Relaxed structures: RuNi7

In RuNi7, one Ru atom in 4 was replaced by Mn, Co or Cu. All runs used one cell of 32 atoms, in which the atoms and the lattice relaxed.

RuNi7 (Fm-3m), spin-polarized, relaxed in r2SCAN:
{"group": "Fm-3m", "cell": {"a": 7.084}, "sites": [["Ni", "4a", 0, 0, 0], ["Ni", "24d", 0, 0.25, 0.25], ["Ru", "4b", 0, 0, 0.5]]}

RuNi7 (Fm-3m), spin-polarized, relaxed in r2SCAN+rVV10:
{"group": "Fm-3m", "cell": {"a": 7.059}, "sites": [["Ni", "4a", 0, 0, 0], ["Ni", "24d", 0, 0.25, 0.25], ["Ru", "4b", 0, 0, 0.5]]}

Mn substituting for Ru in RuNi7 (Fm-3m), 1 in 4, spin-polarized, relaxed in r2SCAN:
{"group": "Pm-3m", "cell": {"a": 7.069}, "sites": [["Mn", "1b", 0.5, 0.5, 0.5], ["Ni", "1a", 0, 0, 0], ["Ni", "3c", 0, 0.5, 0.5], ["Ni", "12i", 0, 0.2499, 0.2499], ["Ni", "12j", 0.2505, 0.2505, 0.5], ["Ru", "3d", 0, 0, 0.5]]}

Mn substituting for Ru in RuNi7 (Fm-3m), 1 in 4, spin-polarized, relaxed in PBEsol:
{"group": "Pm-3m", "cell": {"a": 7.013}, "sites": [["Mn", "1b", 0.5, 0.5, 0.5], ["Ni", "1a", 0, 0, 0], ["Ni", "3c", 0, 0.5, 0.5], ["Ni", "12i", 0, 0.2507, 0.2507], ["Ni", "12j", 0.2508, 0.2508, 0.5], ["Ru", "3d", 0, 0, 0.5]]}

Mn substituting for Ru in RuNi7 (Fm-3m), 1 in 4, spin-polarized, relaxed in r2SCAN+rVV10:
{"group": "Pm-3m", "cell": {"a": 7.044}, "sites": [["Mn", "1b", 0.5, 0.5, 0.5], ["Ni", "1a", 0, 0, 0], ["Ni", "3c", 0, 0.5, 0.5], ["Ni", "12i", 0, 0.2499, 0.2499], ["Ni", "12j", 0.2506, 0.2506, 0.5], ["Ru", "3d", 0, 0, 0.5]]}

Co substituting for Ru in RuNi7 (Fm-3m), 1 in 4, spin-polarized, relaxed in r2SCAN:
{"group": "Pm-3m", "cell": {"a": 7.054}, "sites": [["Co", "1b", 0.5, 0.5, 0.5], ["Ni", "1a", 0, 0, 0], ["Ni", "3c", 0, 0.5, 0.5], ["Ni", "12i", 0, 0.2504, 0.2504], ["Ni", "12j", 0.2528, 0.2528, 0.5], ["Ru", "3d", 0, 0, 0.5]]}

Co substituting for Ru in RuNi7 (Fm-3m), 1 in 4, spin-polarized, relaxed in PBEsol:
{"group": "Pm-3m", "cell": {"a": 7.0}, "sites": [["Co", "1b", 0.5, 0.5, 0.5], ["Ni", "1a", 0, 0, 0], ["Ni", "3c", 0, 0.5, 0.5], ["Ni", "12i", 0, 0.2509, 0.2509], ["Ni", "12j", 0.2524, 0.2524, 0.5], ["Ru", "3d", 0, 0, 0.5]]}

Co substituting for Ru in RuNi7 (Fm-3m), 1 in 4, spin-polarized, relaxed in r2SCAN+rVV10:
{"group": "Pm-3m", "cell": {"a": 7.029}, "sites": [["Co", "1b", 0.5, 0.5, 0.5], ["Ni", "1a", 0, 0, 0], ["Ni", "3c", 0, 0.5, 0.5], ["Ni", "12i", 0, 0.2505, 0.2505], ["Ni", "12j", 0.2529, 0.2529, 0.5], ["Ru", "3d", 0, 0, 0.5]]}

Cu substituting for Ru in RuNi7 (Fm-3m), 1 in 4, spin-polarized, relaxed in r2SCAN:
{"group": "Pm-3m", "cell": {"a": 7.053}, "sites": [["Cu", "1b", 0.5, 0.5, 0.5], ["Ni", "1a", 0, 0, 0], ["Ni", "3c", 0, 0.5, 0.5], ["Ni", "12i", 0, 0.2497, 0.2497], ["Ni", "12j", 0.2514, 0.2514, 0.5], ["Ru", "3d", 0, 0, 0.5]]}

Cu substituting for Ru in RuNi7 (Fm-3m), 1 in 4, spin-polarized, relaxed in PBEsol:
{"group": "Pm-3m", "cell": {"a": 7.003}, "sites": [["Cu", "1b", 0.5, 0.5, 0.5], ["Ni", "1a", 0, 0, 0], ["Ni", "3c", 0, 0.5, 0.5], ["Ni", "12i", 0, 0.2506, 0.2506], ["Ni", "12j", 0.2506, 0.2506, 0.5], ["Ru", "3d", 0, 0, 0.5]]}

Cu substituting for Ru in RuNi7 (Fm-3m), 1 in 4, spin-polarized, relaxed in r2SCAN+rVV10:
{"group": "Pm-3m", "cell": {"a": 7.028}, "sites": [["Cu", "1b", 0.5, 0.5, 0.5], ["Ni", "1a", 0, 0, 0], ["Ni", "3c", 0, 0.5, 0.5], ["Ni", "12i", 0, 0.2497, 0.2497], ["Ni", "12j", 0.2515, 0.2515, 0.5], ["Ru", "3d", 0, 0, 0.5]]}
